Relaxed structures: Ac2ZnSn

In Ac2ZnSn, every Sn atom was replaced by Ge, Hg or Pb. Each began in the structure of Ac2ZnSn, and the atoms and the lattice relaxed within its symmetry.

Ac2ZnGe (Fm-3m), relaxed in r2SCAN (our DFT code):
{"group": "Fm-3m", "cell": {"a": 7.796}, "sites": [["Ac", "8c", 0.25, 0.25, 0.25], ["Ge", "4b", 0, 0, 0.5], ["Zn", "4a", 0, 0, 0]]}

Ac2ZnGe (Fm-3m), relaxed in PBEsol (VASP):
{"group": "Fm-3m", "cell": {"a": 7.667}, "sites": [["Ac", "8c", 0.25, 0.25, 0.25], ["Ge", "4b", 0, 0, 0.5], ["Zn", "4a", 0, 0, 0]]}

Ac2ZnGe (Fm-3m), relaxed in LDA (our DFT code):
{"group": "Fm-3m", "cell": {"a": 7.589}, "sites": [["Ac", "8c", 0.25, 0.25, 0.25], ["Ge", "4b", 0, 0, 0.5], ["Zn", "4a", 0, 0, 0]]}

Ac2ZnHg (Fm-3m), relaxed in r2SCAN (our DFT code):
{"group": "Fm-3m", "cell": {"a": 7.951}, "sites": [["Ac", "8c", 0.25, 0.25, 0.25], ["Hg", "4b", 0, 0, 0.5], ["Zn", "4a", 0, 0, 0]]}

Ac2ZnHg (Fm-3m), relaxed in PBEsol (VASP):
{"group": "Fm-3m", "cell": {"a": 7.823}, "sites": [["Ac", "8c", 0.25, 0.25, 0.25], ["Hg", "4b", 0, 0, 0.5], ["Zn", "4a", 0, 0, 0]]}

Ac2ZnHg (Fm-3m), relaxed in LDA (our DFT code):
{"group": "Fm-3m", "cell": {"a": 7.736}, "sites": [["Ac", "8c", 0.25, 0.25, 0.25], ["Hg", "4b", 0, 0, 0.5], ["Zn", "4a", 0, 0, 0]]}

Ac2ZnPb (Fm-3m), relaxed in PBEsol (VASP):
{"group": "Fm-3m", "cell": {"a": 7.972}, "sites": [["Ac", "8c", 0.25, 0.25, 0.25], ["Pb", "4b", 0, 0, 0.5], ["Zn", "4a", 0, 0, 0]]}

Ac2ZnPb (Fm-3m), relaxed in LDA (our DFT code):
{"group": "Fm-3m", "cell": {"a": 7.891}, "sites": [["Ac", "8c", 0.25, 0.25, 0.25], ["Pb", "4b", 0, 0, 0.5], ["Zn", "4a", 0, 0, 0]]}

Ac2ZnGe (Fm-3m), held on the lattice of Ac2ZnSn, relaxed in r2SCAN (our DFT code):
{"group": "Fm-3m", "cell": {"a": 8.033}, "sites": [["Ac", "8c", 0.25, 0.25, 0.25], ["Ge", "4b", 0, 0, 0.5], ["Zn", "4a", 0, 0, 0]]}

Ac2ZnGe (Fm-3m), held on the lattice of Ac2ZnSn, relaxed in PBEsol (VASP):
{"group": "Fm-3m", "cell": {"a": 7.899}, "sites": [["Ac", "8c", 0.25, 0.25, 0.25], ["Ge", "4b", 0, 0, 0.5], ["Zn", "4a", 0, 0, 0]]}

Ac2ZnGe (Fm-3m), held on the lattice of Ac2ZnSn, relaxed in LDA (our DFT code):
{"group": "Fm-3m", "cell": {"a": 7.821}, "sites": [["Ac", "8c", 0.25, 0.25, 0.25], ["Ge", "4b", 0, 0, 0.5], ["Zn", "4a", 0, 0, 0]]}
